Relaxed structures: LuH2

The outermost plane of H on both faces of a (111) film of LuH2 was replaced by N, Br or I. The film has 15 atoms in its cell. They relaxed, at the in-plane lattice that an earlier step gave it.

A (111) film of LuH2, about 14 Å thick, relaxed in PBE (VASP):
15
Lattice="3.5475 0 0 -1.7737 3.0722 0 0 0 26.0343" pbc="T T F"
H 0 0 6.36
Lu 1.774 1.024 7.297
H 0 2.048 7.907
H 1.774 1.024 9.389
Lu 0 2.048 10.107
H 0 0 10.854
H 0 2.048 12.282
Lu 0 0 13.017
H 1.774 1.024 13.752
H 0 0 15.18
Lu 1.774 1.024 15.928
H 0 2.048 16.646
H 1.774 1.024 18.128
Lu 0 2.048 18.737
H 0 0 19.674

A (111) film of LuH2, about 14 Å thick, with N for the outermost H, relaxed in PBE (VASP):
15
Lattice="3.5475 0 0 -1.7737 3.0722 0 0 0 26.2928" pbc="T T F"
N 0 0 6.346
Lu 1.774 1.024 6.944
H 0 2.048 8.184
H 1.774 1.024 9.544
Lu 0 2.048 10.216
H 0 0 10.964
H 0 2.048 12.424
Lu 0 0 13.146
H 1.774 1.024 13.869
H 0 0 15.329
Lu 1.774 1.024 16.076
H 0 2.048 16.749
H 1.774 1.024 18.109
Lu 0 2.048 19.349
N 0 0 19.946

A (111) film of LuH2, about 14 Å thick, with Br for the outermost H, relaxed in PBE (VASP):
15
Lattice="3.5475 0 0 -1.7737 3.0722 0 0 0 26.2928" pbc="T T F"
Br 0 0 5.525
Lu 1.774 1.024 7.448
H 0 2.048 8.028
H 1.774 1.024 9.544
Lu 0 2.048 10.236
H 0 0 10.983
H 0 2.048 12.412
Lu 0 0 13.146
H 1.774 1.024 13.881
H 0 0 15.31
Lu 1.774 1.024 16.057
H 0 2.048 16.749
H 1.774 1.024 18.265
Lu 0 2.048 18.845
Br 0 0 20.768

A (111) film of LuH2, about 14 Å thick, with I for the outermost H, relaxed in PBE (VASP):
15
Lattice="3.5475 0 0 -1.7737 3.0722 0 0 0 26.2928" pbc="T T F"
I 0 0 5.288
Lu 1.774 1.024 7.447
H 0 2.048 8.022
H 1.774 1.024 9.548
Lu 0 2.048 10.234
H 0 0 10.982
H 0 2.048 12.412
Lu 0 0 13.146
H 1.774 1.024 13.881
H 0 0 15.311
Lu 1.774 1.024 16.059
H 0 2.048 16.744
H 1.774 1.024 18.271
Lu 0 2.048 18.846
I 0 0 21.004
